Orthorhombic CaMgAuAl from first principles

The starting structure is a calculated one from the Open Quantum Materials Database.

Method
Our DFT code relaxed the cell in r2SCAN, with our DFT code's soft PAW datasets, plane waves to 500 eV, Gaussian smearing of 0.1 eV. A copy was also relaxed with PBEsol (our DFT code).

Computing times, on virtual CPUs of a shared AMD EPYC server
Method | k-points | One run
r2SCAN (our DFT code) | 10×10×5 | 2.3 min on 1 CPU
PBEsol (our DFT code) | 10×10×5 | 1.8 min on 1 CPU
r2SCAN-L (VASP) | 10×10×5 | not given
r2SCAN+SOC (our DFT code) | 10×10×5 | 2.5 min on 2 CPUs
HSE06 (our DFT code) | 8×8×4 | 2.1 min on 6 CPUs
HSEsol (our DFT code) | 8×8×4 | 2.1 min on 6 CPUs
One run is the wall time to compute the 8-atom cell from scratch, at fixed geometry with those k-points, plus any analysis of its bands, orbitals and charges, which differs between methods.

The resistivity is only the part that phonons cause in a perfect, ordered crystal, by the Boltzmann equation with harmonic phonons and no thermal expansion. In tests, half of 74 compounds measured 1.1 to 2 times r2SCAN's value, or 1.2 to 2.1 times PBEsol's, in part from their defects. A quarter measured more, carbides often several times as much, and a few about a third less than was computed. Spin-orbit coupling is left out, and can matter with Au: in tests with Ta, W, Re, Ir and Pt, leaving it out put the resistivity 4 to 36% low. The mean over directions is the inverse of the mean conductivity, and is near a polycrystal's value.

Structure
The crystal is orthorhombic (Cmc21). Its primitive cell in POSCAR format:
CaMgAuAl
1.0
2.2049 -5.2209 0
2.2049 5.2209 0
0 0 7.5835
Mg Al Ca Au
2 2 2 2
Direct
0.6459 0.3541 0.1827
0.3541 0.6459 0.6827
0.6579 0.3421 0.7945
0.3421 0.6579 0.2945
0.9363 0.0637 0.9989
0.0637 0.9363 0.4989
0.7798 0.2202 0.487
0.2202 0.7798 0.987

Stability
At 0 K, r2SCAN finds no imaginary vibration in a supercell of 144 atoms.

Properties
Property | r2SCAN | PBEsol
Formation energy (eV/atom) | −0.578 | −0.550
Volume per atom (Å³) | 21.82 | 21.38
Resistivity from phonons at 300 K (mean over directions), in μΩ cm | 17.0 | 16.1
Bulk modulus (GPa) | n/a | 59

It has no band gap in r2SCAN. It has none in HSE06 or HSEsol either.